Relaxed structures: VMnGa

One point defect at a time was put into VMnGa: V vacancy; Ga vacancy; V-on-Ga antisite. The perfect cell has 27 atoms. Its lattice was held, and the atoms relaxed.

VMnGa (I4mm), relaxed in r2SCAN:
{"group": "I4mm", "cell": {"a": 2.967, "c": 8.519}, "sites": [["Ga", "2a", 0, 0, 0.3131], ["Mn", "2a", 0, 0, 0.6369], ["V", "2a", 0, 0, 0.0004]]}

VMnGa (I4mm), relaxed in r2SCAN+SOC:
{"group": "I4mm", "cell": {"a": 2.967, "c": 8.519}, "sites": [["Ga", "2a", 0, 0, 0.3131], ["Mn", "2a", 0, 0, 0.6369], ["V", "2a", 0, 0, 0.0003]]}

A neutral V vacancy in VMnGa (I4mm), 27-atom cell, relaxed in r2SCAN:
{"group": "I4mm", "cell": {"a": 8.9, "c": 8.519}, "sites": [["Ga", "2a", 0, 0, 0.2979], ["Ga", "8c", 0.1578, 0.1578, 0.8177], ["Ga", "8d", 0, 0.332, 0.3126], ["Mn", "2a", 0, 0, 0.6192], ["Mn", "8c", 0.1714, 0.1714, 0.1354], ["Mn", "8d", 0, 0.3309, 0.6401], ["V", "8c", 0.1685, 0.1685, 0.4993], ["V", "8d", 0, 0.3322, 0.0041]]}

A neutral V vacancy in VMnGa (I4mm), 27-atom cell, relaxed in PBEsol:
{"group": "I4mm", "cell": {"a": 8.885, "c": 8.428}, "sites": [["Ga", "2a", 0, 0, 0.2987], ["Ga", "8c", 0.157, 0.157, 0.8184], ["Ga", "8d", 0, 0.3324, 0.313], ["Mn", "2a", 0, 0, 0.619], ["Mn", "8c", 0.171, 0.171, 0.1358], ["Mn", "8d", 0, 0.3308, 0.64], ["V", "8c", 0.169, 0.169, 0.4985], ["V", "8d", 0, 0.3326, 0.0033]]}

A neutral V vacancy in VMnGa (I4mm), 27-atom cell, relaxed in r2SCAN+SOC:
{"group": "I4mm", "cell": {"a": 8.901, "c": 8.519}, "sites": [["Ga", "2a", 0, 0, 0.2979], ["Ga", "8c", 0.1578, 0.1578, 0.8177], ["Ga", "8d", 0, 0.332, 0.3126], ["Mn", "2a", 0, 0, 0.6193], ["Mn", "8c", 0.1714, 0.1714, 0.1354], ["Mn", "8d", 0, 0.3309, 0.6402], ["V", "8c", 0.1685, 0.1685, 0.4993], ["V", "8d", 0, 0.3322, 0.004]]}

A neutral Ga vacancy in VMnGa (I4mm), 27-atom cell, relaxed in r2SCAN:
{"group": "I4mm", "cell": {"a": 8.9, "c": 8.519}, "sites": [["Ga", "8c", 0.1681, 0.1681, 0.8149], ["Ga", "8d", 0, 0.3282, 0.3117], ["Mn", "2a", 0, 0, 0.6459], ["Mn", "8c", 0.1707, 0.1707, 0.1313], ["Mn", "8d", 0, 0.3335, 0.6373], ["V", "2a", 0, 0, 0.0082], ["V", "8c", 0.1589, 0.1589, 0.4984], ["V", "8d", 0, 0.3323, 0.003]]}

A neutral Ga vacancy in VMnGa (I4mm), 27-atom cell, relaxed in PBEsol:
{"group": "I4mm", "cell": {"a": 8.885, "c": 8.428}, "sites": [["Ga", "8c", 0.1677, 0.1677, 0.8155], ["Ga", "8d", 0, 0.3286, 0.312], ["Mn", "2a", 0, 0, 0.6458], ["Mn", "8c", 0.1709, 0.1709, 0.1318], ["Mn", "8d", 0, 0.3336, 0.6367], ["V", "2a", 0, 0, 0.0108], ["V", "8c", 0.159, 0.159, 0.4976], ["V", "8d", 0, 0.3326, 0.0023]]}

A neutral Ga vacancy in VMnGa (I4mm), 27-atom cell, relaxed in r2SCAN+SOC:
{"group": "I4mm", "cell": {"a": 8.901, "c": 8.519}, "sites": [["Ga", "8c", 0.1681, 0.1681, 0.8149], ["Ga", "8d", 0, 0.3281, 0.3117], ["Mn", "2a", 0, 0, 0.6459], ["Mn", "8c", 0.1707, 0.1707, 0.1313], ["Mn", "8d", 0, 0.3335, 0.6373], ["V", "2a", 0, 0, 0.0081], ["V", "8c", 0.1589, 0.1589, 0.4984], ["V", "8d", 0, 0.3322, 0.003]]}

A neutral V-on-Ga antisite in VMnGa (I4mm), 27-atom cell, relaxed in r2SCAN:
{"group": "I4mm", "cell": {"a": 8.9, "c": 8.519}, "sites": [["Ga", "8c", 0.1732, 0.1732, 0.814], ["Ga", "8d", 0, 0.3232, 0.3112], ["Mn", "2a", 0, 0, 0.6563], ["Mn", "8c", 0.1627, 0.1627, 0.1318], ["Mn", "8d", 0, 0.3355, 0.6407], ["V", "2a", 0, 0, 0.3172], ["V", "2a", 0, 0, 0.9894], ["V", "8c", 0.159, 0.159, 0.5013], ["V", "8d", 0, 0.3366, 0.9987]]}

A neutral V-on-Ga antisite in VMnGa (I4mm), 27-atom cell, relaxed in PBEsol:
{"group": "I4mm", "cell": {"a": 8.885, "c": 8.428}, "sites": [["Ga", "8c", 0.173, 0.173, 0.8144], ["Ga", "8d", 0, 0.3236, 0.3119], ["Mn", "2a", 0, 0, 0.6565], ["Mn", "8c", 0.1626, 0.1626, 0.1317], ["Mn", "8d", 0, 0.3353, 0.6406], ["V", "2a", 0, 0, 0.3181], ["V", "2a", 0, 0, 0.9888], ["V", "8c", 0.1594, 0.1594, 0.5009], ["V", "8d", 0, 0.3364, 0.9981]]}

A neutral V-on-Ga antisite in VMnGa (I4mm), 27-atom cell, relaxed in r2SCAN+SOC:
{"group": "I4mm", "cell": {"a": 8.901, "c": 8.519}, "sites": [["Ga", "8c", 0.1732, 0.1732, 0.814], ["Ga", "8d", 0, 0.3232, 0.3112], ["Mn", "2a", 0, 0, 0.6563], ["Mn", "8c", 0.1627, 0.1627, 0.1318], ["Mn", "8d", 0, 0.3355, 0.6407], ["V", "2a", 0, 0, 0.3171], ["V", "2a", 0, 0, 0.9893], ["V", "8c", 0.159, 0.159, 0.5013], ["V", "8d", 0, 0.3366, 0.9987]]}
